AlSiTe3 (C2/m)

This crystal was built from InSiTe3 (C2/m) by replacing In by Al.

The geometry is from r2SCAN+D3(BJ) (VASP, 450 eV cutoff) under symmetry constraints. Single-point runs followed with G0W0@r2SCAN (VASP). Values from rev-vdW-DF2 (VASP) follow a separate relaxation.

Computing times, on virtual CPUs of a shared AMD EPYC server
Method | k-points | One run
r2SCAN+D3(BJ) (VASP) | 5×5×4 | not given
r2SCAN+D3(BJ) (GPAW) | 5×5×4 | 15 min on 8 CPUs
rev-vdW-DF2 (VASP) | 5×5×4 | not given
r2SCAN (VASP) | 5×5×4 | not given
PBE0 (VASP) | 3×3×3 | not given
HSE06+D3(BJ) (VASP) | 3×3×3 | not given
G0W0@r2SCAN (VASP) | 3×3×2 | not given
evGW0@PBEsol (VASP) | 2×2×2 | not given
One run is the wall time to compute the 10-atom cell from scratch, at fixed geometry with those k-points, plus any analysis of its bands, orbitals and charges, which differs between methods.

The G0W0@r2SCAN gap is rough, as its basis and k-mesh aren't fully converged. Spin-orbit coupling is left out of the properties listed below, though the crystal holds Te.

data_AlSiTe3
_symmetry_space_group_name_H-M 'C2/m'
_symmetry_Int_Tables_number 12
_cell_length_a 6.844
_cell_length_b 11.861
_cell_length_c 7.521
_cell_angle_alpha 90
_cell_angle_beta 107.49
_cell_angle_gamma 90
loop_
_atom_site_label
_atom_site_fract_x
_atom_site_fract_y
_atom_site_fract_z
Si1 0.553 0 0.1591
Al1 0 0.167 0
Te1 0.227 0 0.247
Te2 0.2593 0.3225 0.246

Band gap (eV): r2SCAN+D3(BJ) gives 1.43, G0W0@r2SCAN gives 1.90, rev-vdW-DF2 gives 1.02
Formation energy (eV/atom): r2SCAN+D3(BJ) gives −0.319, rev-vdW-DF2 gives −0.256
Volume per atom (Å³): r2SCAN+D3(BJ) gives 29.11, rev-vdW-DF2 gives 29.23
Harmonic-mean electron mass (m_e): r2SCAN+D3(BJ) gives 0.447, rev-vdW-DF2 gives 0.407

In r2SCAN+D3(BJ) the gap is indirect; the valence edge is mainly Te p; the conduction edge is mainly Al s and Te p. The self-consistent evGW0@PBEsol in the program VASP gives a band gap of 1.71 eV. AK13 in the program VASP disagrees on the harmonic-mean electron mass, giving 0.655 m_e.